Relaxed structures: Ag3Au

The outermost plane of Ag on both faces of a (111) film of Ag3Au was replaced by Mg or Cd. The film has 12 atoms in its cell. They relaxed, at the in-plane lattice that an earlier step gave it.

A (111) film of Ag3Au, about 7 Å thick, relaxed in PBE (GPAW):
12
Lattice="5.8608 0 0 -2.9304 5.0756 0 0 0 17.784" pbc="T T F"
Ag 0 1.688 6.492
Au 2.93 1.692 6.511
Ag -1.468 4.232 6.492
Ag 1.468 4.232 6.492
Ag 1.465 0.846 8.892
Ag 4.396 0.846 8.892
Au 0 3.384 8.892
Ag 2.93 3.384 8.892
Au 0 0 11.273
Ag 2.93 0.004 11.292
Ag 1.468 2.536 11.292
Ag 4.392 2.536 11.292

A (111) film of Ag3Au, about 7 Å thick, with Mg for the outermost Ag, relaxed in PBE (GPAW):
12
Lattice="5.8608 0 0 -2.9304 5.0756 0 0 0 17.7912" pbc="T T F"
Au 2.93 1.692 6.43
Mg 0 1.703 6.475
Mg -1.456 4.224 6.475
Mg 1.456 4.224 6.475
Ag 1.465 0.846 8.896
Ag 4.396 0.846 8.896
Au 0 3.384 8.896
Ag 2.93 3.384 8.896
Mg -1.456 2.543 11.317
Mg 1.456 2.543 11.317
Mg 0 5.065 11.317
Au 0 0 11.361

A (111) film of Ag3Au, about 7 Å thick, with Cd for the outermost Ag, relaxed in PBE (GPAW):
12
Lattice="5.8608 0 0 -2.9304 5.0756 0 0 0 17.7912" pbc="T T F"
Cd 0 1.697 6.258
Cd -1.461 4.227 6.258
Cd 1.461 4.227 6.258
Au 2.93 1.692 6.424
Ag 1.465 0.846 8.896
Ag 4.396 0.846 8.896
Au 0 3.384 8.896
Ag 2.93 3.384 8.896
Au 0 0 11.367
Cd -1.461 2.54 11.533
Cd 1.461 2.54 11.533
Cd 0 5.071 11.533
